Ge3HfSi2N8 (C2)

This crystal was built from Ge3Si3N8 (C2; itself made from Si3N4 by substitution) by replacing 33.3% of the Si by Hf in an ordered pattern.

The geometry is from LDA (Quantum ESPRESSO, 45 Ry cutoff) under symmetry constraints. Single-point runs followed with the hybrid HSE06@PBE (GPAW). Values from the machine-learned potential PET-MAD-S 1.6+D3(BJ) follow a separate relaxation.

Computing times, on virtual CPUs of a shared server
Method | k-points | One run
LDA (Quantum ESPRESSO) | 6×6×6 | 2.8 min on 8 CPUs
LAK (VASP) | 6×6×6 | not given
HSE06@PBE (GPAW) | 3×3×3 | not given
PET-MAD-S 1.6+D3(BJ) | n/a | under 1 s on 1 CPU
One run is the wall time to compute the 14-atom cell from scratch, at fixed geometry with those k-points, plus any analysis of its bands, orbitals and charges, which differs between methods.

data_Ge3HfSi2N8
_symmetry_space_group_name_H-M 'C2'
_symmetry_Int_Tables_number 5
_cell_length_a 9.614
_cell_length_b 6.575
_cell_length_c 6.549
_cell_angle_alpha 90
_cell_angle_beta 132.57
_cell_angle_gamma 90
loop_
_atom_site_label
_atom_site_fract_x
_atom_site_fract_y
_atom_site_fract_z
N1 0.2218 0.7166 0.249
N2 0.0449 0.4768 0.7637
N3 0.0405 0.0005 0.7866
N4 0.2298 0.2845 0.2563
Hf1 0 0.683 0.5
Si1 0.2321 0.4986 0.1111
Ge1 0.1016 0.2481 0.3634
Ge2 0 0.8667 0

Hf has 4 N at 2.00 to 2.03 Å; Si has 4 N at 1.70 to 1.80 Å; Ge has 4 N at 1.80 to 1.91 Å.

At 0 K, PET-MAD-S 1.6+D3(BJ) finds no imaginary vibration at the zone centre.

Property | Method and value
Band gap (eV) | LDA gives 1.93, HSE06@PBE gives 3.32
Formation energy (eV/atom) | LDA gives −0.885, PET-MAD-S 1.6+D3(BJ) gives −0.767
Volume per atom (Å³) | LDA gives 10.89, PET-MAD-S 1.6+D3(BJ) gives 11.04
Bulk modulus (GPa) | PET-MAD-S 1.6+D3(BJ) gives 179
Harmonic-mean electron mass (m_e) | LDA gives 0.395

In LDA the gap is indirect; the valence edge is mainly N p; the conduction edge is mainly Ge s and N s.